Mg4Pt3In (P4/mmm)

This crystal was derived from Mg4Pd3In (P4/mmm) by replacing Pd by Pt.

How was it computed?
Structure relaxed by r2SCAN in the program VASP. Relaxed separately: PBEsol (Quantum ESPRESSO) and the machine-learned potential PET-OMat-S.

Computing times, on virtual CPUs of a shared Intel Xeon server
Method | k-points | One run
r2SCAN (VASP) | 9×9×6 | not given
r2SCAN (GPAW) | 9×9×6 | 2.2 min on 8 CPUs
PBEsol (Quantum ESPRESSO) | 9×9×6 | not given
rSCAN (VASP) | 9×9×6 | not given
SCAN+rVV10 (VASP) | 9×9×6 | not given
PET-OMat-S | n/a | under 1 s on 1 CPU
One run is the wall time to compute the 8-atom cell from scratch, at fixed geometry with those k-points, plus any analysis of its bands, orbitals and charges, which differs between methods.

The density of states is a broadened average over interpolated bands, and can be 20% or more from the value at the Fermi level itself.

What does the calculation predict?
Formation energy (eV/atom): r2SCAN gives −0.729, PBEsol gives −0.641, PET-OMat-S gives −0.663
Volume per atom (Å³): r2SCAN gives 16.83, PBEsol gives 16.66, PET-OMat-S gives 17.25
Bulk modulus (GPa): PET-OMat-S gives 96
Density of states at E_F (states/eV per atom): r2SCAN gives 0.28, PBEsol gives 0.30

It has no band gap in r2SCAN.

What is known of its stability?
At 0 K, PET-OMat-S finds no imaginary vibration in a supercell of 32 atoms.

Where are the atoms?
The crystal is tetragonal (P4/mmm). Its primitive cell in fractional coordinates:
a, b, c = 4.222, 4.222, 7.55 Å; α, β, γ = 90°, 90°, 90°
Mg 0 0.5 0.2262
Mg 0 0.5 0.7738
Mg 0.5 0 0.2262
Mg 0.5 0 0.7738
Pt 0 0 0
Pt 0 0 0.5
Pt 0.5 0.5 0
In 0.5 0.5 0.5